Relaxed structures: Zn2NI

Films of Zn2NI were cut with (001) or (100) faces. Each has the bulk's composition, and bare surfaces. The in-plane lattice was held at the bulk's, and all atoms relaxed.

Zn2NI (Pnma), relaxed in r2SCAN+D3(BJ)-ATM:
{"group": "Pnma", "cell": {"a": 6.36, "b": 6.232, "c": 7.892}, "sites": [["I", "4c", 0.0826, 0.75, 0.6181], ["N", "4c", 0.0583, 0.75, 0.1267], ["Zn", "4a", 0, 0, 0], ["Zn", "4c", 0.1534, 0.25, 0.6985]]}

The (001) surface of Zn2NI (Pnma), 11.8 Å film, relaxed in HSE06:
24
Lattice="6.3786 0 0 0 6.2636 0 0 0 23.906" pbc="T T F"
I 3.466 4.698 6.823
N 5.971 1.566 6.989
Zn 4.143 1.566 7.164
Zn 0.043 0.006 7.87
Zn 0.043 3.126 7.87
N 0.349 4.698 8.88
I 2.471 1.566 9.079
Zn 2.182 4.698 9.509
Zn 5.363 4.698 10.255
N 3.542 4.698 10.901
I 5.792 1.566 11.11
Zn 3.189 0 11.953
Zn 3.189 3.132 11.953
I 0.587 4.698 12.796
N 2.837 1.566 13.005
Zn 1.016 1.566 13.651
Zn 4.197 1.566 14.397
I 3.907 4.698 14.827
N 6.029 1.566 15.026
Zn 6.336 3.138 16.036
Zn 6.336 6.258 16.036
Zn 2.235 4.698 16.742
N 0.408 4.698 16.917
I 2.913 1.566 17.083

The (001) surface of Zn2NI (Pnma), 11.8 Å film, relaxed in PBEsol:
24
Lattice="6.3301 0 0 0 6.2046 0 0 0 23.906" pbc="T T F"
N 5.924 1.551 7.039
I 3.5 4.653 6.979
Zn 4.12 1.551 7.361
Zn 0.036 0.006 7.941
Zn 0.036 3.096 7.941
N 0.387 4.653 8.93
I 2.4 1.551 9.185
Zn 2.228 4.653 9.513
Zn 5.374 4.653 10.312
N 3.554 4.653 10.923
I 5.725 1.551 11.132
Zn 3.165 0 11.953
Zn 3.165 3.102 11.953
I 0.605 4.653 12.774
N 2.776 1.551 12.983
Zn 0.957 1.551 13.594
Zn 4.102 1.551 14.393
I 3.931 4.653 14.721
N 5.943 1.551 14.976
Zn 6.294 3.109 15.965
Zn 6.294 6.198 15.965
Zn 2.21 4.653 16.545
I 2.83 1.551 16.927
N 0.407 4.653 16.867

The (001) surface of Zn2NI (Pnma), 11.8 Å film, relaxed in r2SCAN:
24
Lattice="6.3769 0 0 0 6.2515 0 0 0 23.906" pbc="T T F"
I 3.487 4.689 6.872
N 5.972 1.563 7.017
Zn 4.156 1.563 7.262
Zn 0.036 0.005 7.902
Zn 0.036 3.12 7.902
N 0.362 4.689 8.9
I 2.447 1.563 9.119
Zn 2.195 4.689 9.52
Zn 5.364 4.689 10.257
N 3.554 4.689 10.908
I 5.769 1.563 11.123
Zn 3.188 0 11.953
Zn 3.188 3.126 11.953
I 0.608 4.689 12.783
N 2.823 1.563 12.998
Zn 1.013 1.563 13.649
Zn 4.182 1.563 14.386
I 3.93 4.689 14.787
N 6.015 1.563 15.006
Zn 6.341 3.131 16.004
Zn 6.341 6.246 16.004
Zn 2.221 4.689 16.644
N 0.405 4.689 16.889
I 2.89 1.563 17.034

The (001) surface of Zn2NI (Pnma), 11.8 Å film, relaxed in r2SCAN+D3(BJ)-ATM:
24
Lattice="6.3606 0 0 0 6.2317 0 0 0 23.906" pbc="T T F"
I 3.483 4.674 6.897
N 5.958 1.558 7.031
Zn 4.145 1.558 7.29
Zn 0.04 0.005 7.92
Zn 0.04 3.111 7.92
N 0.37 4.674 8.917
I 2.44 1.558 9.146
Zn 2.204 4.674 9.523
Zn 5.366 4.674 10.279
N 3.554 4.674 10.914
I 5.754 1.558 11.126
Zn 3.18 0 11.953
Zn 3.18 3.116 11.953
I 0.607 4.674 12.78
N 2.807 1.558 12.992
Zn 0.995 1.558 13.627
Zn 4.157 1.558 14.383
I 3.92 4.674 14.76
N 5.991 1.558 14.989
Zn 6.321 3.121 15.986
Zn 6.321 6.226 15.986
Zn 2.216 4.674 16.616
N 0.402 4.674 16.875
I 2.878 1.558 17.009

The (100) surface of Zn2NI (Pnma), 9.5 Å film, relaxed in HSE06:
24
Lattice="6.2636 0 0 0 8.0292 0 0 0 21.2137" pbc="T T F"
I 1.566 1.546 6.016
Zn 4.698 1.422 6.783
N 1.566 5.032 7.285
I 4.698 7.037 7.288
Zn 0.084 3.951 7.353
Zn 3.047 3.951 7.353
N 4.698 3.076 7.694
Zn 1.566 6.157 8.704
Zn 4.698 2.517 9.548
I 1.566 2.819 10.374
N 1.566 7.002 10.402
Zn 0 0 10.607
Zn 3.132 0 10.607
N 4.698 1.027 10.812
I 4.698 5.21 10.84
Zn 1.566 5.512 11.666
Zn 4.698 1.872 12.51
N 1.566 4.954 13.52
I 1.566 0.992 13.926
N 4.698 2.997 13.929
Zn 3.216 4.078 13.86
Zn 6.179 4.078 13.86
Zn 1.566 6.607 14.431
I 4.698 6.483 15.197

The (100) surface of Zn2NI (Pnma), 9.5 Å film, relaxed in PBEsol:
24
Lattice="6.2046 0 0 0 7.8433 0 0 0 21.2137" pbc="T T F"
I 1.551 1.267 6.465
Zn 4.653 1.309 7.014
N 1.551 4.939 7.188
Zn 0.088 3.861 7.411
Zn 3.014 3.861 7.411
I 4.653 6.755 7.528
N 4.653 3.015 7.783
Zn 1.551 6.104 8.59
Zn 4.653 2.542 9.668
I 1.551 2.8 10.297
N 1.551 6.836 10.338
Zn 0 0 10.607
Zn 3.102 0 10.607
N 4.653 1.008 10.876
I 4.653 5.043 10.917
Zn 1.551 5.302 11.546
Zn 4.653 1.739 12.623
N 1.551 4.829 13.43
I 1.551 1.088 13.685
Zn 3.191 3.982 13.802
Zn 6.116 3.982 13.802
N 4.653 2.905 14.026
Zn 1.551 6.534 14.199
I 4.653 6.576 14.748

The (100) surface of Zn2NI (Pnma), 9.5 Å film, relaxed in r2SCAN:
24
Lattice="6.2515 0 0 0 7.9407 0 0 0 21.2137" pbc="T T F"
I 1.563 1.465 6.175
Zn 4.689 1.388 6.88
N 1.563 4.998 7.256
I 4.689 6.909 7.296
Zn 0.086 3.921 7.385
Zn 3.04 3.921 7.385
N 4.689 3.061 7.735
Zn 1.563 6.124 8.674
Zn 4.689 2.519 9.589
I 1.563 2.785 10.349
N 1.563 6.927 10.385
Zn 0 0 10.607
Zn 3.126 0 10.607
N 4.689 1.014 10.828
I 4.689 5.155 10.865
Zn 1.563 5.422 11.624
Zn 4.689 1.817 12.54
N 1.563 4.879 13.479
Zn 3.211 4.019 13.828
Zn 6.166 4.019 13.828
I 1.563 1.032 13.918
N 4.689 2.942 13.958
Zn 1.563 6.553 14.333
I 4.689 6.475 15.038

The (100) surface of Zn2NI (Pnma), 9.5 Å film, relaxed in r2SCAN+D3(BJ)-ATM:
24
Lattice="6.2317 0 0 0 7.8916 0 0 0 21.2137" pbc="T T F"
I 1.558 1.369 6.292
Zn 4.674 1.359 6.944
N 1.558 4.973 7.224
Zn 0.084 3.9 7.397
Zn 3.032 3.9 7.397
I 4.674 6.837 7.401
N 4.674 3.044 7.764
Zn 1.558 6.119 8.632
Zn 4.674 2.531 9.632
I 1.558 2.784 10.317
N 1.558 6.882 10.363
Zn 0 0 10.607
Zn 3.116 0 10.607
N 4.674 1.01 10.851
I 4.674 5.108 10.897
Zn 1.558 5.36 11.582
Zn 4.674 1.773 12.582
N 1.558 4.847 13.45
I 1.558 1.054 13.813
Zn 3.2 3.992 13.816
Zn 6.147 3.992 13.816
N 4.674 2.919 13.99
Zn 1.558 6.533 14.27
I 4.674 6.523 14.922
